Relaxed structures: Ga5Al3P3As5

In Ga5Al3P3As5, one Ga atom in 15 (site 1 of 5) was replaced by Si or In. All runs used one cell of 48 atoms, in which the atoms and the lattice relaxed.

Ga5Al3P3As5 (P3m1), relaxed in r2SCAN:
{"group": "P3m1", "cell": {"a": 3.943, "c": 25.99}, "sites": [["Al", "1b", "1/3", "2/3", 0.3748], ["Al", "1c", "2/3", "1/3", 0.7506], ["Al", "1c", "2/3", "1/3", 0.999], ["As", "1b", "1/3", "2/3", 0.0317], ["As", "1b", "1/3", "2/3", 0.5283], ["As", "1b", "1/3", "2/3", 0.7831], ["As", "1c", "2/3", "1/3", 0.1589], ["As", "1c", "2/3", "1/3", 0.6558], ["Ga", "1b", "1/3", "2/3", 0.1262], ["Ga", "1b", "1/3", "2/3", 0.6227], ["Ga", "1b", "1/3", "2/3", 0.8778], ["Ga", "1c", "2/3", "1/3", 0.2536], ["Ga", "1c", "2/3", "1/3", 0.4952], ["P", "1b", "1/3", "2/3", 0.2831], ["P", "1c", "2/3", "1/3", 0.4039], ["P", "1c", "2/3", "1/3", 0.9073]]}

Ga5Al3P3As5 (P3m1), relaxed in PBEsol:
{"group": "P3m1", "cell": {"a": 3.937, "c": 25.938}, "sites": [["Al", "1b", "1/3", "2/3", 0.3748], ["Al", "1c", "2/3", "1/3", 0.7505], ["Al", "1c", "2/3", "1/3", 0.9989], ["As", "1b", "1/3", "2/3", 0.0319], ["As", "1b", "1/3", "2/3", 0.5281], ["As", "1b", "1/3", "2/3", 0.7833], ["As", "1c", "2/3", "1/3", 0.1591], ["As", "1c", "2/3", "1/3", 0.6556], ["Ga", "1b", "1/3", "2/3", 0.1263], ["Ga", "1b", "1/3", "2/3", 0.6225], ["Ga", "1b", "1/3", "2/3", 0.878], ["Ga", "1c", "2/3", "1/3", 0.2539], ["Ga", "1c", "2/3", "1/3", 0.495], ["P", "1b", "1/3", "2/3", 0.283], ["P", "1c", "2/3", "1/3", 0.4037], ["P", "1c", "2/3", "1/3", 0.9072]]}

Ga5Al3P3As5 (P3m1), relaxed in r2SCAN+D3(BJ):
{"group": "P3m1", "cell": {"a": 3.925, "c": 25.874}, "sites": [["Al", "1b", "1/3", "2/3", 0.6252], ["Al", "1c", "2/3", "1/3", 0.001], ["Al", "1c", "2/3", "1/3", 0.2494], ["As", "1b", "1/3", "2/3", 0.2168], ["As", "1b", "1/3", "2/3", 0.4717], ["As", "1b", "1/3", "2/3", 0.9682], ["As", "1c", "2/3", "1/3", 0.3442], ["As", "1c", "2/3", "1/3", 0.841], ["Ga", "1b", "1/3", "2/3", 0.1222], ["Ga", "1b", "1/3", "2/3", 0.3773], ["Ga", "1b", "1/3", "2/3", 0.8738], ["Ga", "1c", "2/3", "1/3", 0.5048], ["Ga", "1c", "2/3", "1/3", 0.7464], ["P", "1b", "1/3", "2/3", 0.717], ["P", "1c", "2/3", "1/3", 0.0927], ["P", "1c", "2/3", "1/3", 0.5962]]}

Si substituting for Ga (site 1 of 5) in Ga5Al3P3As5 (P3m1), 1 in 15, spin-polarized, relaxed in r2SCAN:
{"group": "P31m", "cell": {"a": 6.841, "c": 25.875}, "sites": [["Al", "1a", 0, 0, 0.3747], ["Al", "2b", "1/3", "2/3", 0.3747], ["Al", "3c", 0, 0.3303, 0.9985], ["Al", "3c", 0, 0.3339, 0.7515], ["As", "1a", 0, 0, 0.0321], ["As", "1a", 0, 0, 0.528], ["As", "1a", 0, 0, 0.7863], ["As", "2b", "1/3", "2/3", 0.0299], ["As", "2b", "1/3", "2/3", 0.5287], ["As", "2b", "1/3", "2/3", 0.7832], ["As", "3c", 0, 0.3316, 0.6566], ["As", "3c", 0, 0.3343, 0.1583], ["Ga", "1a", 0, 0, 0.1269], ["Ga", "1a", 0, 0, 0.6225], ["Ga", "2b", "1/3", "2/3", 0.1253], ["Ga", "2b", "1/3", "2/3", 0.6236], ["Ga", "2b", "1/3", "2/3", 0.8778], ["Ga", "3c", 0, 0.3338, 0.4954], ["Ga", "3c", 0, 0.3338, 0.2537], ["P", "1a", 0, 0, 0.2825], ["P", "2b", "1/3", "2/3", 0.2827], ["P", "3c", 0, 0.3235, 0.9061], ["P", "3c", 0, 0.3334, 0.4038], ["Si", "1a", 0, 0, 0.8792]]}

Si substituting for Ga (site 1 of 5) in Ga5Al3P3As5 (P3m1), 1 in 15, spin-polarized, relaxed in PBEsol:
{"group": "P31m", "cell": {"a": 6.831, "c": 25.817}, "sites": [["Al", "1a", 0, 0, 0.6254], ["Al", "2b", "1/3", "2/3", 0.6253], ["Al", "3c", 0, 0.6662, 0.2485], ["Al", "3c", 0, 0.6701, 0.0015], ["As", "1a", 0, 0, 0.2135], ["As", "1a", 0, 0, 0.4723], ["As", "1a", 0, 0, 0.9676], ["As", "2b", "1/3", "2/3", 0.2165], ["As", "2b", "1/3", "2/3", 0.4715], ["As", "2b", "1/3", "2/3", 0.9701], ["As", "3c", 0, 0.6654, 0.8415], ["As", "3c", 0, 0.6685, 0.3436], ["Ga", "1a", 0, 0, 0.3778], ["Ga", "1a", 0, 0, 0.8728], ["Ga", "2b", "1/3", "2/3", 0.1219], ["Ga", "2b", "1/3", "2/3", 0.3765], ["Ga", "2b", "1/3", "2/3", 0.8747], ["Ga", "3c", 0, 0.6661, 0.5048], ["Ga", "3c", 0, 0.6661, 0.7461], ["P", "1a", 0, 0, 0.7176], ["P", "2b", "1/3", "2/3", 0.7173], ["P", "3c", 0, 0.6666, 0.5964], ["P", "3c", 0, 0.6769, 0.0939], ["Si", "1a", 0, 0, 0.1206]]}

Si substituting for Ga (site 1 of 5) in Ga5Al3P3As5 (P3m1), 1 in 15, spin-polarized, relaxed in r2SCAN+D3(BJ):
{"group": "P31m", "cell": {"a": 6.809, "c": 25.753}, "sites": [["Al", "1a", 0, 0, 0.3746], ["Al", "2b", "1/3", "2/3", 0.3747], ["Al", "3c", 0, 0.3303, 0.9985], ["Al", "3c", 0, 0.3338, 0.7516], ["As", "1a", 0, 0, 0.0321], ["As", "1a", 0, 0, 0.5281], ["As", "1a", 0, 0, 0.7864], ["As", "2b", "1/3", "2/3", 0.0298], ["As", "2b", "1/3", "2/3", 0.5288], ["As", "2b", "1/3", "2/3", 0.7833], ["As", "3c", 0, 0.3316, 0.6566], ["As", "3c", 0, 0.3344, 0.1583], ["Ga", "1a", 0, 0, 0.1268], ["Ga", "1a", 0, 0, 0.6225], ["Ga", "2b", "1/3", "2/3", 0.1252], ["Ga", "2b", "1/3", "2/3", 0.6236], ["Ga", "2b", "1/3", "2/3", 0.8779], ["Ga", "3c", 0, 0.3338, 0.2536], ["Ga", "3c", 0, 0.3338, 0.4954], ["P", "1a", 0, 0, 0.2824], ["P", "2b", "1/3", "2/3", 0.2827], ["P", "3c", 0, 0.3237, 0.9061], ["P", "3c", 0, 0.3334, 0.4037], ["Si", "1a", 0, 0, 0.8793]]}

In substituting for Ga (site 1 of 5) in Ga5Al3P3As5 (P3m1), 1 in 15, relaxed in r2SCAN:
{"group": "P31m", "cell": {"a": 6.853, "c": 26.062}, "sites": [["Al", "1a", 0, 0, 0.6251], ["Al", "2b", "1/3", "2/3", 0.6252], ["Al", "3c", 0, 0.663, 0.9995], ["Al", "3c", 0, 0.6632, 0.2509], ["As", "1a", 0, 0, 0.2225], ["As", "1a", 0, 0, 0.472], ["As", "1a", 0, 0, 0.9687], ["As", "2b", "1/3", "2/3", 0.2169], ["As", "2b", "1/3", "2/3", 0.4728], ["As", "2b", "1/3", "2/3", 0.9663], ["As", "3c", 0, 0.6648, 0.3455], ["As", "3c", 0, 0.6677, 0.8404], ["Ga", "1a", 0, 0, 0.3775], ["Ga", "1a", 0, 0, 0.8739], ["Ga", "2b", "1/3", "2/3", 0.122], ["Ga", "2b", "1/3", "2/3", 0.3787], ["Ga", "2b", "1/3", "2/3", 0.8723], ["Ga", "3c", 0, 0.6672, 0.5052], ["Ga", "3c", 0, 0.6672, 0.7459], ["In", "1a", 0, 0, 0.1223], ["P", "1a", 0, 0, 0.7166], ["P", "2b", "1/3", "2/3", 0.7168], ["P", "3c", 0, 0.6478, 0.0907], ["P", "3c", 0, 0.6668, 0.5964]]}

In substituting for Ga (site 1 of 5) in Ga5Al3P3As5 (P3m1), 1 in 15, relaxed in PBEsol:
{"group": "P31m", "cell": {"a": 6.842, "c": 26.007}, "sites": [["Al", "1a", 0, 0, 0.3749], ["Al", "2b", "1/3", "2/3", 0.3748], ["Al", "3c", 0, 0.3369, 0.0005], ["Al", "3c", 0, 0.3371, 0.7491], ["As", "1a", 0, 0, 0.0314], ["As", "1a", 0, 0, 0.5279], ["As", "1a", 0, 0, 0.7777], ["As", "2b", "1/3", "2/3", 0.0339], ["As", "2b", "1/3", "2/3", 0.527], ["As", "2b", "1/3", "2/3", 0.7833], ["As", "3c", 0, 0.3322, 0.1598], ["As", "3c", 0, 0.3353, 0.6543], ["Ga", "1a", 0, 0, 0.1261], ["Ga", "1a", 0, 0, 0.6225], ["Ga", "2b", "1/3", "2/3", 0.1279], ["Ga", "2b", "1/3", "2/3", 0.6211], ["Ga", "2b", "1/3", "2/3", 0.8781], ["Ga", "3c", 0, 0.3327, 0.4945], ["Ga", "3c", 0, 0.3328, 0.2543], ["In", "1a", 0, 0, 0.8778], ["P", "1a", 0, 0, 0.2834], ["P", "2b", "1/3", "2/3", 0.2832], ["P", "3c", 0, 0.3332, 0.4034], ["P", "3c", 0, 0.3518, 0.9092]]}

In substituting for Ga (site 1 of 5) in Ga5Al3P3As5 (P3m1), 1 in 15, relaxed in r2SCAN+D3(BJ):
{"group": "P31m", "cell": {"a": 6.821, "c": 25.945}, "sites": [["Al", "1a", 0, 0, 0.6251], ["Al", "2b", "1/3", "2/3", 0.6252], ["Al", "3c", 0, 0.663, 0.9995], ["Al", "3c", 0, 0.6631, 0.2509], ["As", "1a", 0, 0, 0.2225], ["As", "1a", 0, 0, 0.472], ["As", "1a", 0, 0, 0.9687], ["As", "2b", "1/3", "2/3", 0.2169], ["As", "2b", "1/3", "2/3", 0.4728], ["As", "2b", "1/3", "2/3", 0.9662], ["As", "3c", 0, 0.6648, 0.3455], ["As", "3c", 0, 0.6678, 0.8403], ["Ga", "1a", 0, 0, 0.3775], ["Ga", "1a", 0, 0, 0.874], ["Ga", "2b", "1/3", "2/3", 0.1221], ["Ga", "2b", "1/3", "2/3", 0.3787], ["Ga", "2b", "1/3", "2/3", 0.8722], ["Ga", "3c", 0, 0.6672, 0.7459], ["Ga", "3c", 0, 0.6672, 0.5053], ["In", "1a", 0, 0, 0.1223], ["P", "1a", 0, 0, 0.7166], ["P", "2b", "1/3", "2/3", 0.7168], ["P", "3c", 0, 0.6477, 0.0907], ["P", "3c", 0, 0.6668, 0.5964]]}
